Relaxed structures: Cd3Hg2STe4

Films of Cd3Hg2STe4 with (11-20) faces were cut to different thicknesses. Each has the bulk's composition, and bare surfaces. Indices refer to the conventional cell of the ordered crystal (R3m). The in-plane lattice was held at the bulk's, and all atoms relaxed.

Cd3Hg2STe4 (R3m), relaxed in HSE06:
{"group": "R3m", "cell": {"a": 4.55, "c": 55.708}, "sites": [["Cd", "3a", 0, 0, 0.3976], ["Cd", "3a", 0, 0, 0.6047], ["Cd", "3a", 0, 0, 0.8001], ["Hg", "3a", 0, 0, 0.2022], ["Hg", "3a", 0, 0, 0.9953], ["S", "3a", 0, 0, 0.9491], ["Te", "3a", 0, 0, 0.1515], ["Te", "3a", 0, 0, 0.3468], ["Te", "3a", 0, 0, 0.5536], ["Te", "3a", 0, 0, 0.7491]]}

The (11-20) surface of Cd3Hg2STe4 (R3m), 4.5 Å film, relaxed in HSE06:
20
Lattice="18.7473 0.0007 0 -1.1041 7.8012 0 0 0 15.2531" pbc="T T F"
Te 0.105 6.279 6.148
Te 12.341 0.365 6.2
Te 4.536 1.733 6.175
Te 7.87 4.99 6.17
S 15.63 3.326 6.702
Cd 6.998 2.558 7.229
Hg 10.35 5.719 7.218
Cd 2.556 7.097 7.227
Cd 14.819 1.046 7.29
Hg 17.974 3.948 7.366
Hg 18.526 0.047 7.887
Hg 10.902 1.818 8.035
Cd 3.108 3.196 8.026
Cd 14.267 4.947 7.963
Cd 6.446 6.458 8.024
S 15.078 7.227 8.551
Te 8.422 1.089 9.083
Te 0.657 2.379 9.105
Te 11.789 4.266 9.053
Te 3.984 5.633 9.078

The (11-20) surface of Cd3Hg2STe4 (R3m), 4.5 Å film, relaxed in PBEsol:
20
Lattice="18.5646 0.0008 0 -1.0933 7.7249 0 0 0 15.2531" pbc="T T F"
Te 0.111 6.224 6.143
Te 12.231 0.364 6.196
Te 4.491 1.714 6.171
Te 7.787 4.938 6.17
S 15.476 3.286 6.673
Cd 6.919 2.537 7.248
Hg 10.247 5.665 7.228
Cd 2.53 7.031 7.244
Cd 14.681 1.027 7.304
Hg 17.798 3.911 7.369
Hg 18.344 0.049 7.884
Cd 14.135 4.89 7.949
Hg 10.794 1.803 8.025
Cd 3.077 3.168 8.009
Cd 6.372 6.399 8.005
S 14.929 7.148 8.58
Te 8.334 1.076 9.083
Te 0.658 2.361 9.11
Te 11.684 4.227 9.057
Te 3.944 5.577 9.082

The (11-20) surface of Cd3Hg2STe4 (R3m), 4.5 Å film, relaxed in r2SCAN:
20
Lattice="18.7524 0.0013 0 -1.1041 7.8016 0 0 0 15.2531" pbc="T T F"
Te 0.112 6.272 6.13
Te 12.354 0.365 6.187
Te 4.535 1.733 6.171
Te 7.869 4.99 6.166
S 15.638 3.319 6.695
Cd 6.989 2.567 7.244
Hg 10.351 5.722 7.233
Cd 2.549 7.102 7.236
Cd 14.824 1.043 7.302
Hg 17.986 3.95 7.381
Hg 18.538 0.049 7.872
Hg 10.903 1.821 8.02
Cd 3.101 3.202 8.017
Cd 14.272 4.944 7.952
Cd 6.437 6.468 8.009
S 15.086 7.22 8.559
Te 8.421 1.089 9.087
Te 0.664 2.372 9.123
Te 11.801 4.266 9.066
Te 3.983 5.634 9.082

The (11-20) surface of Cd3Hg2STe4 (R3m), 6.8 Å film, relaxed in HSE06:
30
Lattice="18.7473 0.0007 0 -1.1041 7.8012 0 0 0 17.5062" pbc="T T F"
Te 12.342 0.453 6.241
Te 4.379 1.942 6.232
Te 7.707 5.113 6.235
Te -0.183 6.599 6.224
S 15.478 3.364 6.669
Cd 7.014 2.507 6.907
Hg 10.316 5.723 6.887
Cd 2.464 7.175 6.883
Hg 17.843 4.058 6.959
Cd 14.949 0.962 7.094
Te 8.517 1.061 8.753
Hg 11.448 1.365 8.753
Te 0.606 2.528 8.753
Cd 3.452 2.872 8.753
Te 11.772 4.226 8.753
Cd 14.593 4.601 8.753
Te 3.924 5.7 8.753
Cd 6.788 6.074 8.753
S 15.02 7.241 8.753
Hg -1.056 7.515 8.753
Cd 14.949 0.962 10.412
Hg 17.843 4.058 10.547
Cd 7.014 2.507 10.599
Hg 10.316 5.723 10.619
Cd 2.464 7.175 10.623
S 15.478 3.364 10.837
Te 12.342 0.453 11.266
Te 4.379 1.942 11.274
Te 7.707 5.113 11.271
Te -0.183 6.599 11.282

The (11-20) surface of Cd3Hg2STe4 (R3m), 6.8 Å film, relaxed in PBEsol:
30
Lattice="18.5646 0.0008 0 -1.0933 7.7249 0 0 0 17.5062" pbc="T T F"
Te 12.223 0.456 6.245
Te 4.336 1.928 6.243
Te 7.616 5.066 6.249
Te -0.183 6.545 6.23
S 15.313 3.338 6.668
Hg 10.205 5.674 6.931
Cd 2.427 7.117 6.939
Cd 6.936 2.49 6.968
Hg 17.667 4.025 7.008
Cd 14.789 0.963 7.149
Te 8.456 1.03 8.753
Hg 11.353 1.341 8.753
Te 0.624 2.49 8.753
Cd 3.444 2.823 8.753
Te 11.677 4.177 8.753
Cd 14.472 4.551 8.753
Te 3.896 5.627 8.753
Cd 6.728 5.995 8.753
S 14.886 7.152 8.753
Hg -1.036 7.425 8.753
Cd 14.789 0.963 10.357
Cd 6.936 2.49 10.538
Hg 17.667 4.025 10.498
Hg 10.205 5.674 10.575
Cd 2.427 7.117 10.567
S 15.313 3.338 10.838
Te 12.223 0.456 11.262
Te 4.336 1.928 11.263
Te 7.616 5.066 11.257
Te -0.183 6.545 11.276

The (11-20) surface of Cd3Hg2STe4 (R3m), 6.8 Å film, relaxed in r2SCAN:
30
Lattice="18.7524 0.0013 0 -1.1041 7.8016 0 0 0 17.5062" pbc="T T F"
Te 12.356 0.45 6.22
Te 4.381 1.944 6.228
Te 7.691 5.115 6.233
Te -0.188 6.604 6.205
S 15.47 3.368 6.665
Cd 7.008 2.512 6.942
Hg 10.299 5.728 6.911
Cd 2.449 7.188 6.907
Hg 17.841 4.068 6.985
Cd 14.951 0.969 7.119
Te 8.544 1.06 8.753
Hg 11.512 1.336 8.753
Te 0.616 2.518 8.753
Cd 3.464 2.862 8.753
Te 11.784 4.22 8.753
Cd 14.603 4.612 8.753
Te 3.922 5.697 8.753
Cd 6.789 6.079 8.753
S 15.034 7.233 8.753
Hg -1.023 7.484 8.753
Cd 14.951 0.969 10.388
Hg 17.841 4.068 10.521
Cd 7.008 2.512 10.564
Hg 10.299 5.728 10.595
Cd 2.449 7.188 10.6
S 15.47 3.368 10.841
Te 12.356 0.45 11.286
Te 4.381 1.944 11.278
Te 7.691 5.115 11.273
Te -0.188 6.604 11.302

The (11-20) surface of Cd3Hg2STe4 (R3m), 9.0 Å film, relaxed in HSE06:
40
Lattice="18.7473 0.0007 0 -1.1041 7.8012 0 0 0 19.7592" pbc="T T F"
Te 4.354 1.912 6.125
Te 7.795 5.102 6.132
Te -0.145 6.507 6.109
Te 12.375 0.425 6.153
S 15.495 3.375 6.769
Cd 6.924 2.587 6.958
Hg 10.352 5.745 7.006
Cd 2.427 7.194 6.976
Hg 17.872 4.063 7.138
Cd 14.848 1.019 7.305
Hg 11.18 1.575 8.383
Hg 17.513 7.663 8.394
Cd 3.345 2.946 8.527
Cd 6.742 6.156 8.508
Cd 14.58 4.676 8.716
Te 8.391 1.129 8.811
Te 3.921 5.725 8.807
Te 0.553 2.541 8.935
Te 11.755 4.295 8.905
S 14.978 7.288 8.871
Te 0.001 6.442 10.825
Te 12.307 0.395 10.854
S 15.53 3.387 10.889
Te 7.839 5.029 10.949
Cd 15.132 0.775 11.043
Te 4.473 1.824 10.952
Cd 2.793 6.847 11.233
Cd 7.294 2.255 11.252
Hg 18.065 3.762 11.365
Hg 10.628 5.476 11.377
Cd 14.296 4.919 12.455
Hg 18.424 0.162 12.621
Hg 10.904 1.845 12.753
Cd 2.979 3.293 12.784
Cd 6.372 6.488 12.802
S 14.943 7.276 12.99
Te 8.347 1.201 13.627
Te 11.823 4.326 13.606
Te 3.802 5.812 13.634
Te 0.407 2.606 13.65

The (11-20) surface of Cd3Hg2STe4 (R3m), 9.0 Å film, relaxed in PBEsol:
40
Lattice="18.5646 0.0008 0 -1.0933 7.7249 0 0 0 19.7592" pbc="T T F"
Te 4.304 1.898 6.148
Te -0.136 6.446 6.121
Te 12.267 0.425 6.169
Te 7.712 5.051 6.156
S 15.325 3.345 6.786
Cd 6.835 2.577 7.03
Cd 2.391 7.138 7.042
Hg 10.243 5.7 7.057
Hg 17.684 4.037 7.194
Cd 14.691 1.016 7.376
Hg 11.076 1.548 8.398
Hg 17.357 7.578 8.41
Cd 3.321 2.912 8.538
Cd 6.68 6.085 8.519
Cd 14.448 4.625 8.743
Te 8.31 1.108 8.834
Te 3.89 5.663 8.831
Te 11.649 4.249 8.933
S 14.842 7.202 8.894
Te 0.558 2.516 8.964
Te 12.196 0.386 10.826
Te 0.012 6.378 10.796
Te 4.437 1.801 10.928
S 15.388 3.34 10.865
Te 7.764 4.971 10.926
Cd 14.995 0.762 11.016
Cd 7.227 2.222 11.24
Cd 2.774 6.775 11.221
Hg 17.904 3.715 11.349
Hg 10.529 5.41 11.361
Cd 14.144 4.878 12.383
Hg 18.231 0.174 12.566
Hg 10.79 1.838 12.702
Cd 2.938 3.276 12.717
Cd 6.288 6.44 12.73
S 14.778 7.208 12.973
Te 8.258 1.189 13.603
Te 0.411 2.584 13.638
Te 11.72 4.287 13.59
Te 3.757 5.761 13.611

The (11-20) surface of Cd3Hg2STe4 (R3m), 9.0 Å film, relaxed in r2SCAN:
40
Lattice="18.7524 0.0013 0 -1.1041 7.8016 0 0 0 19.7592" pbc="T T F"
Te 12.393 0.409 6.124
Te 4.346 1.907 6.121
Te 7.799 5.1 6.133
Te -0.129 6.476 6.077
S 15.501 3.378 6.775
Cd 6.901 2.603 6.992
Cd 2.416 7.2 7.009
Hg 10.351 5.747 7.053
Hg 17.887 4.061 7.199
Cd 14.832 1.034 7.338
Hg 11.181 1.604 8.317
Hg 17.501 7.691 8.309
Cd 3.342 2.935 8.524
Cd 6.752 6.154 8.507
Cd 14.595 4.681 8.723
Te 8.397 1.129 8.812
Te 3.929 5.715 8.813
Te 11.771 4.297 8.946
S 14.983 7.285 8.874
Te 0.559 2.525 8.988
Te 12.323 0.396 10.813
Te 0.007 6.426 10.771
Te 4.481 1.814 10.946
S 15.535 3.385 10.885
Te 7.845 5.03 10.947
Cd 15.147 0.78 11.037
Cd 2.79 6.835 11.235
Cd 7.304 2.254 11.252
Hg 10.629 5.505 11.442
Hg 18.053 3.79 11.45
Cd 14.28 4.935 12.421
Hg 18.439 0.16 12.56
Hg 10.903 1.846 12.706
Cd 2.968 3.299 12.75
Cd 6.349 6.504 12.767
S 14.949 7.278 12.984
Te 8.351 1.199 13.626
Te 11.841 4.309 13.635
Te 3.794 5.808 13.639
Te 0.423 2.575 13.682
